Relaxed structures: ScInZr2N4

One point defect at a time was put into ScInZr2N4: In-on-Zr antisite (site 1 of 2); Zr vacancy (site 2 of 2). The perfect cell has 32 atoms. Its lattice was held, and the atoms relaxed.

A neutral In-on-Zr antisite (site 1 of 2) in ScInZr2N4 (R3m), 32-atom cell, relaxed in r2SCAN (VASP):
{"group": "R3m", "cell": {"a": 6.502, "c": 31.721}, "sites": [["In", "3a", 0, 0, 0.3793], ["In", "3a", 0, 0, 0.8732], ["In", "9b", 0.0001, 0.5, 0.8731], ["N", "3a", 0, 0, 0.0001], ["N", "3a", 0, 0, 0.2508], ["N", "3a", 0, 0, 0.4978], ["N", "3a", 0, 0, 0.7515], ["N", "9b", 0.0003, 0.5002, 0.4978], ["N", "9b", 0.0006, 0.5003, 0.2509], ["N", "9b", 0.0052, 0.5026, 0.7515], ["N", "9b", 0.0064, 0.5032, 0.0002], ["Sc", "3a", 0, 0, 0.1243], ["Sc", "9b", 0.1683, 0.3366, 0.4574], ["Zr", "3a", 0, 0, 0.6268], ["Zr", "9b", 0.0008, 0.5004, 0.3736], ["Zr", "9b", 0.0027, 0.5013, 0.6275]]}

A neutral In-on-Zr antisite (site 1 of 2) in ScInZr2N4 (R3m), 32-atom cell, relaxed in PBEsol (VASP):
{"group": "R3m", "cell": {"a": 6.462, "c": 31.528}, "sites": [["In", "3a", 0, 0, 0.1269], ["In", "3a", 0, 0, 0.6207], ["In", "9b", 0.1667, 0.3333, 0.4604], ["N", "3a", 0, 0, 0.2486], ["N", "3a", 0, 0, 0.5025], ["N", "3a", 0, 0, 0.7489], ["N", "3a", 0, 0, 0.9998], ["N", "9b", 0.1669, 0.3339, 0.8358], ["N", "9b", 0.1669, 0.3339, 0.082], ["N", "9b", 0.1689, 0.3377, 0.3332], ["N", "9b", 0.1697, 0.3394, 0.5817], ["Sc", "3a", 0, 0, 0.8757], ["Sc", "9b", 0.0034, 0.5017, 0.8762], ["Zr", "3a", 0, 0, 0.3733], ["Zr", "9b", 0.1667, 0.3335, 0.9594], ["Zr", "9b", 0.1678, 0.3357, 0.7058]]}

A neutral Zr vacancy (site 2 of 2) in ScInZr2N4 (R3m), 32-atom cell, relaxed in r2SCAN (VASP):
{"group": "R3m", "cell": {"a": 6.502, "c": 31.721}, "sites": [["In", "3a", 0, 0, 0.3727], ["In", "9b", 0.1718, 0.3436, 0.7097], ["N", "3a", 0, 0, 0.2501], ["N", "3a", 0, 0, 0.4988], ["N", "3a", 0, 0, 0.7524], ["N", "3a", 0, 0, 0.998], ["N", "9b", 0.0007, 0.5003, 0.2497], ["N", "9b", 0.0182, 0.5091, 0.5021], ["N", "9b", 0.1684, 0.3367, 0.3305], ["N", "9b", 0.1758, 0.3515, 0.0834], ["Sc", "3a", 0, 0, 0.6259], ["Sc", "9b", 0.168, 0.336, 0.9585], ["Zr", "3a", 0, 0, 0.8768], ["Zr", "9b", 0.0034, 0.5017, 0.1252], ["Zr", "9b", 0.0054, 0.5027, 0.8734]]}

A neutral Zr vacancy (site 2 of 2) in ScInZr2N4 (R3m), 32-atom cell, relaxed in PBEsol (VASP):
{"group": "R3m", "cell": {"a": 6.462, "c": 31.528}, "sites": [["In", "3a", 0, 0, 0.1274], ["In", "9b", 0.0099, 0.5049, 0.1238], ["N", "3a", 0, 0, 0.001], ["N", "3a", 0, 0, 0.2499], ["N", "3a", 0, 0, 0.5025], ["N", "3a", 0, 0, 0.7472], ["N", "9b", 0.0036, 0.5018, 0.5031], ["N", "9b", 0.0174, 0.5087, 0.7496], ["N", "9b", 0.1672, 0.3343, 0.5836], ["N", "9b", 0.1751, 0.3501, 0.3314], ["Sc", "3a", 0, 0, 0.8743], ["Sc", "9b", 0.0024, 0.5012, 0.8749], ["Zr", "3a", 0, 0, 0.6232], ["Zr", "9b", 0.1681, 0.3363, 0.708], ["Zr", "9b", 0.1692, 0.3383, 0.9597]]}
